Orthorhombic MoV3C4 from first principles

MoV3C4 was built from TiSi3C4 (Pmm2; itself made from SiC by substitution) by replacing Si by V, then replacing Ti by Mo.

Method
We optimised the atoms and lattice with plane-wave r2SCAN in our DFT code, keeping the symmetry. For comparison we relaxed it with the hybrid HSE06 (our DFT code), PBEsol (our DFT code) and the machine-learned potential PET-OMat-S.

Computing times, on virtual CPUs of a shared AMD EPYC server
Method | k-points | One run
r2SCAN (our DFT code) | 11×6×8 | 69 s on 1 CPU
PBEsol (our DFT code) | 11×6×8 | 41 s on 1 CPU
v2-sregTM (VASP) | 11×6×8 | not given
r2SCAN+rVV10 (VASP) | 11×6×8 | not given
HSE06 (our DFT code) | 9×5×7 | 55 s on 4 CPUs
PET-OMat-S | n/a | under 1 s on 1 CPU
One run is the wall time to compute the 8-atom cell from scratch, at fixed geometry with those k-points, plus any analysis of its bands, orbitals and charges, which differs between methods.

The formation energy's elemental references include diamond-cubic C. HSE06 tends to make a metal's bands too wide and its moments too large, so a GGA is often nearer to measurement. The density of states is a broadened average over interpolated bands, and can be 20% or more from the value at the Fermi level itself.

Structure
Orthorhombic, Pmm2 (No. 25), with a = 3.209 Å, b = 6.414 Å, c = 4.540 Å
C 2g (0, 0.256, 0.997), 1d (1/2, 1/2, 0.494), 1c (1/2, 0, 0.513)
V 2h (1/2, 0.256, 0.750), 1b (0, 1/2, 0.251)
Mo 1a (0, 0, 0.248)

Stability
At 0 K, r2SCAN finds no imaginary vibration at the zone centre. In r2SCAN it is unstable against its elements.

Properties
Formation energy (eV/atom): r2SCAN gives 0.056, HSE06 gives 0.145, PBEsol gives 0.213, PET-OMat-S gives 0.167
Volume per atom (Å³): r2SCAN gives 11.68, HSE06 gives 11.44, PBEsol gives 11.48, PET-OMat-S gives 11.84
Bulk modulus (GPa): PBEsol gives 227, PET-OMat-S gives 205
Density of states at E_F (states/eV per atom): r2SCAN gives 0.69, HSE06 gives 0.45, PBEsol gives 0.75
Shear modulus (GPa): PBEsol gives 53, PET-OMat-S gives 45
Debye temperature from elasticity (K): PBEsol gives 469, PET-OMat-S gives 436
Highest phonon at Γ (cm⁻¹): r2SCAN gives 700, HSE06 gives 721, PBEsol gives 696, PET-OMat-S gives 667

It has no band gap in r2SCAN, and the states at the Fermi level are mainly V d and Mo d. It has none in HSE06 either.